Computed properties of LaYSbO2 (I4mm)

The starting structure is a calculated one from the Open Quantum Materials Database.

How was it computed?
Structure relaxed by r2SCAN in our DFT code. Relaxed separately: PBEsol (our DFT code) and the machine-learned potential MACE-MPA-0.

Computing times, on virtual CPUs of a shared AMD EPYC server
Method | k-points | One run
r2SCAN (our DFT code) | 10×10×10 | 62 s on 1 CPU
r2SCAN (VASP) | 10×10×10 | not given
PBEsol (our DFT code) | 10×10×10 | 40 s on 1 CPU
r2SCAN (our DFT code, second run) | 10×10×10 | 2.4 min on 1 CPU
OFR2 (VASP) | 10×10×10 | not given
HSE06 (our DFT code) | 10×10×10 | 68 s on 8 CPUs
HSE12 (our DFT code) | 10×10×10 | 72 s on 8 CPUs
MACE-MPA-0 | n/a | under 1 s on 1 CPU
One run is the wall time to compute the 5-atom cell from scratch, at fixed geometry with those k-points, plus any analysis of its bands, orbitals and charges, which differs between methods.

The density of states is a broadened average over interpolated bands, and can be 20% or more from the value at the Fermi level itself.

Where are the atoms?
{"space_group": "I4mm (No. 107)", "abc_angstrom": [3.942, 3.942, 13.704], "angles": [90, 90, 90], "sites": [["O", "4b", 0, 0.5, 0.0945], ["Y", "2a", 0, 0, 0.6724], ["Sb", "2a", 0, 0, 0.3323], ["La", "2a", 0, 0, 0.0011]]}

What does the calculation predict?
Property | r2SCAN | PBEsol | MACE-MPA-0
Formation energy (eV/atom) | −2.951 | −2.748 | −2.792
Volume per atom (Å³) | 21.29 | 20.60 | 21.31
Bulk modulus (GPa) | n/a | 73 | 75
Density of states at E_F (states/eV per atom) | 0.15 | 0.15 | n/a
Highest phonon at Γ (cm⁻¹) | n/a | 492 | 473

It has no band gap in r2SCAN, and the states at the Fermi level are mainly Sb p. It has none in HSE06 or HSE12 either.

What is known of its stability?
At 0 K, PBEsol finds no imaginary vibration at the zone centre.